Relaxed structures: Bi2OSeTe

In Bi2OSeTe, every Bi atom was replaced by Sc, Y or Sb. Each began in the structure of Bi2OSeTe, and the atoms and the lattice relaxed within its symmetry.

Y2OSeTe (R3m), held on the lattice of Bi2OSeTe, relaxed in PBE+D3(BJ) (VASP):
{"group": "R3m", "cell": {"a": 4.025, "c": 26.545}, "sites": [["O", "3a", 0, 0, 0.7358], ["Se", "3a", 0, 0, 0.5002], ["Te", "3a", 0, 0, 0.3034], ["Y", "3a", 0, 0, 0.0662], ["Y", "3a", 0, 0, 0.8944]]}
